Crystal record: LuFeB4 (Pbam)

The starting structure is Materials Project mp-1191710.

VASP relaxed the atoms and the lattice in PBE, with PBE PAW potentials (B, Fe_pv, Lu_3), a 520 eV cutoff, Gaussian smearing of 0.1 eV and 5×3×8 k-points along the computed cell's own vectors. The spins are collinear and spin–orbit coupling is left out, so no moment has an orbital part. An atom's moment is the part within a sphere round it, so the atoms' moments needn't add up to the cell's.

Computing times, on virtual CPUs of a shared Intel Xeon server
Method | k-points | Work | Runs | Total CPU time
PBE (VASP) | 5×3×8 | 1 cell of 24 atoms, relaxed | 4 | 3.1 h
A total includes any relaxation, mostly from another method's geometry, and further runs for band edges, spin states, other properties or references, whose cells and meshes can differ.

The PBE formation energy is against the pure elements, each relaxed by the same method, and has no fitted corrections. In a test on known compounds, such values lay typically 0.05 eV per atom from measured enthalpies, and over 0.18 in one case of ten. It doesn't show whether the crystal is stable against other compounds.

The crystal is orthorhombic, Pbam (No. 55), with a = 5.829 Å, b = 11.271 Å, c = 3.318 Å. These and the sites are of the conventional cell, and the computed one has 24 atoms.

Element | Site | Position | Spin moment in PBE (μB)
B | 4h | 0.2847, 0.3156, 1/2 | 0.00
B | 4h | 0.3625, 0.4686, 1/2 | 0.00
B | 4h | 0.3879, 0.0467, 1/2 | 0.00
B | 4h | 0.4761, 0.1916, 1/2 | 0.00
Fe | 4g | 0.1339, 0.4111, 0 | 0.00
Lu | 4g | 0.1274, 0.1502, 0 | 0.00

Net spin moment of the 24-atom cell: PBE gives 0.00 μB
Formation energy: PBE gives −0.662 eV/atom
Volume: PBE gives 9.08 Å³ per atom

In PBE the state given has no atom with a moment of 0.1 μB or more, and no gap or one of under 0.1 eV. Its spins started with sizes of 3 μB on Fe. The crystal was first relaxed from a start with parallel spins, and two other patterns of signs were then tried at that geometry. Both ended with much the same moments as the first. An order that wasn't tried may lie lower. The relaxation kept the symmetry of the atoms and their starting spins. Any distortions of under 0.02 Å were then averaged out.